Relaxed structures: Hf2GaN

A uniaxial stress strained Hf2GaN along [11-20]. Positive strain is tensile. Indices refer to the conventional cell of the ordered crystal (R-3m). The atoms and the rest of the lattice relaxed, so that the only stress is the imposed one.

Hf2GaN (R-3m), -0.5% uniaxial strain along [11-20], relaxed in r2SCAN (VASP):
{"group": "C2/m", "cell": {"a": 5.54, "b": 3.18, "c": 7.158, "beta": 104.82}, "sites": [["Ga", "2a", 0, 0, 0], ["Hf", "4i", 0.227, 0, 0.6826], ["N", "2d", 0, 0.5, 0.5]]}

Hf2GaN (R-3m), -0.5% uniaxial strain along [11-20], relaxed in PBEsol (VASP):
{"group": "C2/m", "cell": {"a": 5.503, "b": 3.159, "c": 7.151, "beta": 104.72}, "sites": [["Ga", "2a", 0, 0, 0], ["Hf", "4i", 0.2268, 0, 0.6817], ["N", "2d", 0, 0.5, 0.5]]}

Hf2GaN (R-3m), -1% uniaxial strain along [11-20], relaxed in r2SCAN (VASP):
{"group": "C2/m", "cell": {"a": 5.545, "b": 3.164, "c": 7.167, "beta": 104.68}, "sites": [["Ga", "2a", 0, 0, 0], ["Hf", "4i", 0.2266, 0, 0.6826], ["N", "2d", 0, 0.5, 0.5]]}

Hf2GaN (R-3m), -1% uniaxial strain along [11-20], relaxed in PBEsol (VASP):
{"group": "C2/m", "cell": {"a": 5.508, "b": 3.143, "c": 7.16, "beta": 104.58}, "sites": [["Ga", "2a", 0, 0, 0], ["Hf", "4i", 0.2265, 0, 0.6817], ["N", "2d", 0, 0.5, 0.5]]}

Hf2GaN (R-3m), -1.5% uniaxial strain along [11-20], relaxed in r2SCAN (VASP):
{"group": "C2/m", "cell": {"a": 5.549, "b": 3.148, "c": 7.176, "beta": 104.54}, "sites": [["Ga", "2a", 0, 0, 0], ["Hf", "4i", 0.2261, 0, 0.6826], ["N", "2d", 0, 0.5, 0.5]]}

Hf2GaN (R-3m), -1.5% uniaxial strain along [11-20], relaxed in PBEsol (VASP):
{"group": "C2/m", "cell": {"a": 5.513, "b": 3.127, "c": 7.168, "beta": 104.43}, "sites": [["Ga", "2a", 0, 0, 0], ["Hf", "4i", 0.2261, 0, 0.6817], ["N", "2d", 0, 0.5, 0.5]]}

Hf2GaN (R-3m), -1.5% uniaxial strain along [11-20], other dimensions held, relaxed in r2SCAN (VASP):
{"group": "C2/m", "cell": {"a": 5.535, "b": 3.148, "c": 7.151, "beta": 104.95}, "sites": [["Ga", "2a", 0, 0, 0], ["Hf", "4i", 0.2273, 0, 0.6832], ["N", "2d", 0, 0.5, 0.5]]}

Hf2GaN (R-3m), -1.5% uniaxial strain along [11-20], other dimensions held, relaxed in PBEsol (VASP):
{"group": "C2/m", "cell": {"a": 5.499, "b": 3.127, "c": 7.143, "beta": 104.87}, "sites": [["Ga", "2a", 0, 0, 0], ["Hf", "4i", 0.2273, 0, 0.6823], ["N", "2d", 0, 0.5, 0.5]]}
